Crystal record: EuDy2O4 (Pnma)

The starting structure is Materials Project mp-1212735.

VASP relaxed the atoms and the lattice in PBE+U, with PBE PAW potentials (O, Eu, Dy_3), a 520 eV cutoff, Gaussian smearing of 0.05 eV, U = 6 eV on Eu f and 2×7×2 k-points along the computed cell's own vectors. The spins are collinear and spin–orbit coupling is left out, so no moment has an orbital part. An atom's moment is the part within a sphere round it, so the atoms' moments needn't add up to the cell's. In a test, a search of spin orders like the one below ended with antiparallel spins for three in four known antiferromagnets, and with parallel ones for seven in eight ferromagnets.

Computing times, on virtual CPUs of a shared server
Method | k-points | Work | Runs | Total CPU time
PBE+U (VASP) | 2×7×2 | 1 cell of 28 atoms, relaxed | 4 | 11 h
A total includes any relaxation, mostly from another method's geometry, and further runs for band edges, spin states, other properties or references, whose cells and meshes can differ.

The 4f electrons of Dy are frozen in the core, as in Dy³⁺, so no computed moment includes theirs. By Hund's rules the free ion has 10 μB, from spin and orbit together, and a crystal's field can lower that. The PBE+U formation energy is against the pure elements, each relaxed by the same method. It includes the fitted corrections of Wang et al. (2021) that the Materials Project uses: −0.687 eV for each O. In a test on known compounds, such values lay typically 0.05 eV per atom from measured enthalpies, and over 0.18 in one case of ten. It doesn't show whether the crystal is stable against other compounds.

Net spin moment of the 28-atom cell, without the 4f electrons of Dy: PBE+U gives 28.00 μB
Formation energy: PBE+U gives −3.737 eV/atom
Volume: PBE+U gives 14.89 Å³ per atom

In PBE+U the state given has parallel spins, and a gap at the computed k-points. Its spins started with sizes of 7 μB on Eu. The crystal was first relaxed from a start with parallel spins, and two other patterns of signs were then tried at that geometry. The first state is the one given. The nearest other had antiparallel spins that cancel, and lay within 1 meV per atom of Eu of it, above or below. So small a difference leaves the true order open. The relaxation kept the symmetry of the atoms and their starting spins. Any distortions of under 0.02 Å were then averaged out.

The crystal is orthorhombic (Pnma). Its 28-atom cell in extended XYZ format, in Å:
28
Lattice="10.1386 0 0 0 3.4296 0 0 0 11.9897" pbc="T T T"
O 2.928 0.857 3.902
O 7.211 2.572 8.087
O 2.142 2.572 9.897
O 7.997 0.857 2.092
O 4.921 0.857 9.398
O 5.218 2.572 2.592
O 0.149 2.572 3.403
O 9.99 0.857 8.587
O 3.796 0.857 0.242
O 6.343 2.572 11.748
O 1.273 2.572 6.236
O 8.865 0.857 5.753
O 0.758 0.857 0.93
O 9.381 2.572 11.059
O 4.311 2.572 6.925
O 5.827 0.857 5.064
Eu 2.508 0.857 7.774
Eu 7.631 2.572 4.216
Eu 2.561 2.572 1.779
Eu 7.577 0.857 10.211
Dy 0.779 0.857 4.661
Dy 9.359 2.572 7.328
Dy 4.29 2.572 10.656
Dy 5.848 0.857 1.333
Dy 5.852 0.857 7.342
Dy 4.286 2.572 4.648
Dy 9.356 2.572 1.347
Dy 0.783 0.857 10.643

Spin moments in μB, without the 4f electrons of Dy, in the same order of atoms:
PBE+U: −0.02 −0.02 −0.02 −0.02 −0.01 −0.01 −0.01 −0.01 −0.02 −0.02 −0.02 −0.02 −0.02 −0.02 −0.02 −0.02 6.73 6.73 6.73 6.73 0.01 0.01 0.01 0.01 0.01 0.01 0.01 0.01